Relaxed structures: Cs2SCl4Br2

In Cs2SCl4Br2, one Br atom in 8 was replaced by Se or I. All runs used one cell of 36 atoms, in which the atoms and the lattice relaxed.

Cs2SCl4Br2 (I4/mmm), relaxed in N12 (VASP):
{"group": "I4/mmm", "cell": {"a": 7.584, "c": 10.345}, "sites": [["Br", "4e", 0, 0, 0.2404], ["Cl", "8h", 0.2154, 0.2154, 0], ["Cs", "4d", 0, 0.5, 0.25], ["S", "2a", 0, 0, 0]]}

Cs2SCl4Br2 (I4/mmm), relaxed in r2SCAN+rVV10 (our DFT code):
{"group": "I4/mmm", "cell": {"a": 7.401, "c": 9.899}, "sites": [["Br", "4e", 0, 0, 0.2535], ["Cl", "8h", 0.2235, 0.2235, 0], ["Cs", "4d", 0, 0.5, 0.25], ["S", "2a", 0, 0, 0]]}

Cs2SCl4Br2 (I4/mmm), relaxed in r2SCANh (our DFT code):
{"group": "I4/mmm", "cell": {"a": 7.514, "c": 10.139}, "sites": [["Br", "4e", 0, 0, 0.2465], ["Cl", "8h", 0.2191, 0.2191, 0], ["Cs", "4d", 0, 0.5, 0.25], ["S", "2a", 0, 0, 0]]}

Cs2SCl4Br2 (I4/mmm), relaxed in LDA (CP2K):
{"group": "I4/mmm", "cell": {"a": 7.226, "c": 9.599}, "sites": [["Br", "4e", 0, 0, 0.2601], ["Cl", "8h", 0.2262, 0.2262, 0], ["Cs", "4d", 0, 0.5, 0.25], ["S", "2a", 0, 0, 0]]}

Se substituting for Br in Cs2SCl4Br2 (I4/mmm), 1 in 8, spin-polarized, relaxed in r2SCAN (our DFT code):
{"group": "I4mm", "cell": {"a": 10.674, "c": 20.196}, "sites": [["Br", "2a", 0, 0, 0.3743], ["Br", "2a", 0, 0, 0.6233], ["Br", "2a", 0, 0, 0.8667], ["Br", "4b", 0, 0.5, 0.1245], ["Br", "4b", 0, 0.5, 0.3733], ["Cl", "8d", 0, 0.2194, 0.4978], ["Cl", "8d", 0, 0.2197, 0.0076], ["Cl", "8d", 0, 0.28, 0.2482], ["Cl", "8d", 0, 0.281, 0.7491], ["Cs", "8c", 0.2432, 0.2432, 0.6257], ["Cs", "8c", 0.2437, 0.2437, 0.875], ["S", "2a", 0, 0, 0.0096], ["S", "2a", 0, 0, 0.4972], ["S", "4b", 0, 0.5, 0.2484], ["Se", "2a", 0, 0, 0.1228]]}

Se substituting for Br in Cs2SCl4Br2 (I4/mmm), 1 in 8, spin-polarized, relaxed in PBEsol (our DFT code):
{"group": "I4mm", "cell": {"a": 10.494, "c": 19.85}, "sites": [["Br", "2a", 0, 0, 0.3734], ["Br", "2a", 0, 0, 0.624], ["Br", "2a", 0, 0, 0.8682], ["Br", "4b", 0, 0.5, 0.1235], ["Br", "4b", 0, 0.5, 0.374], ["Cl", "8d", 0, 0.2211, 0.498], ["Cl", "8d", 0, 0.2212, 0.0074], ["Cl", "8d", 0, 0.2783, 0.2478], ["Cl", "8d", 0, 0.2792, 0.7492], ["Cs", "8c", 0.244, 0.244, 0.6257], ["Cs", "8c", 0.2444, 0.2444, 0.875], ["S", "2a", 0, 0, 0.0087], ["S", "2a", 0, 0, 0.4974], ["S", "4b", 0, 0.5, 0.2483], ["Se", "2a", 0, 0, 0.1246]]}

Se substituting for Br in Cs2SCl4Br2 (I4/mmm), 1 in 8, spin-polarized, relaxed in N12 (VASP):
{"group": "I4mm", "cell": {"a": 10.748, "c": 20.699}, "sites": [["Br", "2a", 0, 0, 0.3792], ["Br", "2a", 0, 0, 0.6197], ["Br", "2a", 0, 0, 0.8695], ["Br", "4b", 0, 0.5, 0.1283], ["Br", "4b", 0, 0.5, 0.3686], ["Cl", "8d", 0, 0.215, 0.4981], ["Cl", "8d", 0, 0.2152, 0.0089], ["Cl", "8d", 0, 0.2846, 0.248], ["Cl", "8d", 0, 0.2852, 0.7486], ["Cs", "8c", 0.2421, 0.2421, 0.8742], ["Cs", "8c", 0.2421, 0.2421, 0.6258], ["S", "2a", 0, 0, 0.0109], ["S", "2a", 0, 0, 0.4973], ["S", "4b", 0, 0.5, 0.248], ["Se", "2a", 0, 0, 0.1193]]}

Se substituting for Br in Cs2SCl4Br2 (I4/mmm), 1 in 8, spin-polarized, relaxed in r2SCAN+rVV10 (our DFT code):
{"group": "I4mm", "cell": {"a": 10.508, "c": 19.643}, "sites": [["Br", "2a", 0, 0, 0.3711], ["Br", "2a", 0, 0, 0.6267], ["Br", "2a", 0, 0, 0.8633], ["Br", "4b", 0, 0.5, 0.1215], ["Br", "4b", 0, 0.5, 0.3768], ["Cl", "8d", 0, 0.2226, 0.4981], ["Cl", "8d", 0, 0.2231, 0.0066], ["Cl", "8d", 0, 0.2765, 0.2482], ["Cl", "8d", 0, 0.2779, 0.7495], ["Cs", "8c", 0.2437, 0.2437, 0.6256], ["Cs", "8c", 0.2446, 0.2446, 0.8751], ["S", "2a", 0, 0, 0.0091], ["S", "2a", 0, 0, 0.4976], ["S", "4b", 0, 0.5, 0.2486], ["Se", "2a", 0, 0, 0.1259]]}

Se substituting for Br in Cs2SCl4Br2 (I4/mmm), 1 in 8, spin-polarized, relaxed in HSE06 (our DFT code):
{"group": "I4mm", "cell": {"a": 10.799, "c": 20.706}, "sites": [["Br", "2a", 0, 0, 0.3784], ["Br", "2a", 0, 0, 0.6188], ["Br", "2a", 0, 0, 0.8713], ["Br", "4b", 0, 0.5, 0.1281], ["Br", "4b", 0, 0.5, 0.3683], ["Cl", "8d", 0, 0.2143, 0.0111], ["Cl", "8d", 0, 0.2144, 0.4965], ["Cl", "8d", 0, 0.2853, 0.2473], ["Cl", "8d", 0, 0.286, 0.7482], ["Cs", "8c", 0.2404, 0.2404, 0.6258], ["Cs", "8c", 0.2405, 0.2405, 0.8749], ["S", "2a", 0, 0, 0.0115], ["S", "2a", 0, 0, 0.4957], ["S", "4b", 0, 0.5, 0.2477], ["Se", "2a", 0, 0, 0.1208]]}

Se substituting for Br in Cs2SCl4Br2 (I4/mmm), 1 in 8, spin-polarized, relaxed in r2SCANh (our DFT code):
{"group": "I4mm", "cell": {"a": 10.664, "c": 20.172}, "sites": [["Br", "2a", 0, 0, 0.3747], ["Br", "2a", 0, 0, 0.6226], ["Br", "2a", 0, 0, 0.8677], ["Br", "4b", 0, 0.5, 0.1247], ["Br", "4b", 0, 0.5, 0.3724], ["Cl", "8d", 0, 0.2184, 0.4973], ["Cl", "8d", 0, 0.2185, 0.0091], ["Cl", "8d", 0, 0.281, 0.2475], ["Cl", "8d", 0, 0.2821, 0.7488], ["Cs", "8c", 0.2424, 0.2424, 0.6256], ["Cs", "8c", 0.2427, 0.2427, 0.875], ["S", "2a", 0, 0, 0.0106], ["S", "2a", 0, 0, 0.4967], ["S", "4b", 0, 0.5, 0.248], ["Se", "2a", 0, 0, 0.1236]]}

Se substituting for Br in Cs2SCl4Br2 (I4/mmm), 1 in 8, spin-polarized, relaxed in LDA (CP2K):
{"group": "I4mm", "cell": {"a": 10.263, "c": 18.984}, "sites": [["Br", "2a", 0, 0, 0.367], ["Br", "2a", 0, 0, 0.6301], ["Br", "2a", 0, 0, 0.862], ["Br", "4b", 0, 0.5, 0.1178], ["Br", "4b", 0, 0.5, 0.3806], ["Cl", "8d", 0, 0.2253, 0.4982], ["Cl", "8d", 0, 0.2256, 0.0057], ["Cl", "8d", 0, 0.2736, 0.248], ["Cl", "8d", 0, 0.275, 0.7501], ["Cs", "8c", 0.2451, 0.2451, 0.6254], ["Cs", "8c", 0.2458, 0.2458, 0.8753], ["S", "2a", 0, 0, 0.0081], ["S", "2a", 0, 0, 0.4978], ["S", "4b", 0, 0.5, 0.2487], ["Se", "2a", 0, 0, 0.1302]]}

I substituting for Br in Cs2SCl4Br2 (I4/mmm), 1 in 8, relaxed in r2SCAN (our DFT code):
{"group": "I4mm", "cell": {"a": 10.719, "c": 20.214}, "sites": [["Br", "2a", 0, 0, 0.3748], ["Br", "2a", 0, 0, 0.6237], ["Br", "2a", 0, 0, 0.8735], ["Br", "4b", 0, 0.5, 0.1258], ["Br", "4b", 0, 0.5, 0.3746], ["Cl", "8d", 0, 0.2185, 0.4985], ["Cl", "8d", 0, 0.2187, 0], ["Cl", "8d", 0, 0.2814, 0.7504], ["Cl", "8d", 0, 0.2817, 0.2503], ["Cs", "8c", 0.2449, 0.2449, 0.6246], ["Cs", "8c", 0.2483, 0.2483, 0.8747], ["I", "2a", 0, 0, 0.1334], ["S", "2a", 0, 0, 0.0006], ["S", "2a", 0, 0, 0.4982], ["S", "4b", 0, 0.5, 0.2505]]}

I substituting for Br in Cs2SCl4Br2 (I4/mmm), 1 in 8, relaxed in PBEsol (our DFT code):
{"group": "I4mm", "cell": {"a": 10.545, "c": 19.876}, "sites": [["Br", "2a", 0, 0, 0.374], ["Br", "2a", 0, 0, 0.6244], ["Br", "2a", 0, 0, 0.8735], ["Br", "4b", 0, 0.5, 0.125], ["Br", "4b", 0, 0.5, 0.3754], ["Cl", "8d", 0, 0.22, 0.4986], ["Cl", "8d", 0, 0.2201, 0.0002], ["Cl", "8d", 0, 0.2799, 0.7503], ["Cl", "8d", 0, 0.28, 0.25], ["Cs", "8c", 0.2453, 0.2453, 0.6246], ["Cs", "8c", 0.2488, 0.2488, 0.8745], ["I", "2a", 0, 0, 0.1348], ["S", "2a", 0, 0, 0.0007], ["S", "2a", 0, 0, 0.4984], ["S", "4b", 0, 0.5, 0.2503]]}

I substituting for Br in Cs2SCl4Br2 (I4/mmm), 1 in 8, relaxed in N12 (VASP):
{"group": "I4mm", "cell": {"a": 10.778, "c": 20.675}, "sites": [["Br", "2a", 0, 0, 0.3793], ["Br", "2a", 0, 0, 0.6201], ["Br", "2a", 0, 0, 0.8775], ["Br", "4b", 0, 0.5, 0.1297], ["Br", "4b", 0, 0.5, 0.3704], ["Cl", "8d", 0, 0.2144, 0.4988], ["Cl", "8d", 0, 0.2147, 0.0003], ["Cl", "8d", 0, 0.2854, 0.75], ["Cl", "8d", 0, 0.2855, 0.25], ["Cs", "8c", 0.2444, 0.2444, 0.6248], ["Cs", "8c", 0.2476, 0.2476, 0.8747], ["I", "2a", 0, 0, 0.1293], ["S", "2a", 0, 0, 0.001], ["S", "2a", 0, 0, 0.4984], ["S", "4b", 0, 0.5, 0.2501]]}

I substituting for Br in Cs2SCl4Br2 (I4/mmm), 1 in 8, relaxed in r2SCAN+rVV10 (our DFT code):
{"group": "I4mm", "cell": {"a": 10.555, "c": 19.688}, "sites": [["Br", "2a", 0, 0, 0.3716], ["Br", "2a", 0, 0, 0.6267], ["Br", "2a", 0, 0, 0.8702], ["Br", "4b", 0, 0.5, 0.1227], ["Br", "4b", 0, 0.5, 0.3778], ["Cl", "8d", 0, 0.2217, 0.4985], ["Cl", "8d", 0, 0.2219, 0], ["Cl", "8d", 0, 0.2782, 0.7504], ["Cl", "8d", 0, 0.2786, 0.2503], ["Cs", "8c", 0.2453, 0.2453, 0.6246], ["Cs", "8c", 0.2486, 0.2486, 0.8747], ["I", "2a", 0, 0, 0.1363], ["S", "2a", 0, 0, 0.0005], ["S", "2a", 0, 0, 0.4983], ["S", "4b", 0, 0.5, 0.2505]]}

I substituting for Br in Cs2SCl4Br2 (I4/mmm), 1 in 8, relaxed in HSE06 (our DFT code):
{"group": "I4mm", "cell": {"a": 10.829, "c": 20.708}, "sites": [["Br", "2a", 0, 0, 0.3794], ["Br", "2a", 0, 0, 0.6195], ["Br", "2a", 0, 0, 0.8779], ["Br", "4b", 0, 0.5, 0.1301], ["Br", "4b", 0, 0.5, 0.3702], ["Cl", "8d", 0, 0.2137, 0.4984], ["Cl", "8d", 0, 0.2139, 0.0002], ["Cl", "8d", 0, 0.2862, 0.7503], ["Cl", "8d", 0, 0.2864, 0.2503], ["Cs", "8c", 0.2444, 0.2444, 0.6247], ["Cs", "8c", 0.2478, 0.2478, 0.8747], ["I", "2a", 0, 0, 0.1289], ["S", "2a", 0, 0, 0.0008], ["S", "2a", 0, 0, 0.498], ["S", "4b", 0, 0.5, 0.2503]]}

I substituting for Br in Cs2SCl4Br2 (I4/mmm), 1 in 8, relaxed in r2SCANh (our DFT code):
{"group": "I4mm", "cell": {"a": 10.703, "c": 20.215}, "sites": [["Br", "2a", 0, 0, 0.3755], ["Br", "2a", 0, 0, 0.6229], ["Br", "2a", 0, 0, 0.8742], ["Br", "4b", 0, 0.5, 0.1265], ["Br", "4b", 0, 0.5, 0.3739], ["Cl", "8d", 0, 0.2175, 0.4984], ["Cl", "8d", 0, 0.2178, 0.0001], ["Cl", "8d", 0, 0.2823, 0.7504], ["Cl", "8d", 0, 0.2826, 0.2503], ["Cs", "8c", 0.2449, 0.2449, 0.6247], ["Cs", "8c", 0.2484, 0.2484, 0.8747], ["I", "2a", 0, 0, 0.1327], ["S", "2a", 0, 0, 0.0007], ["S", "2a", 0, 0, 0.4981], ["S", "4b", 0, 0.5, 0.2504]]}

I substituting for Br in Cs2SCl4Br2 (I4/mmm), 1 in 8, relaxed in LDA (CP2K):
{"group": "I4mm", "cell": {"a": 10.311, "c": 19.06}, "sites": [["Br", "2a", 0, 0, 0.368], ["Br", "2a", 0, 0, 0.6302], ["Br", "2a", 0, 0, 0.8671], ["Br", "4b", 0, 0.5, 0.1193], ["Br", "4b", 0, 0.5, 0.3815], ["Cl", "8d", 0, 0.2243, 0.4986], ["Cl", "8d", 0, 0.2244, 0.9998], ["Cl", "8d", 0, 0.2756, 0.7505], ["Cl", "8d", 0, 0.276, 0.2501], ["Cs", "8c", 0.2457, 0.2457, 0.6245], ["Cs", "8c", 0.2492, 0.2492, 0.8746], ["I", "2a", 0, 0, 0.1406], ["S", "2a", 0, 0, 0.0001], ["S", "2a", 0, 0, 0.4985], ["S", "4b", 0, 0.5, 0.2506]]}
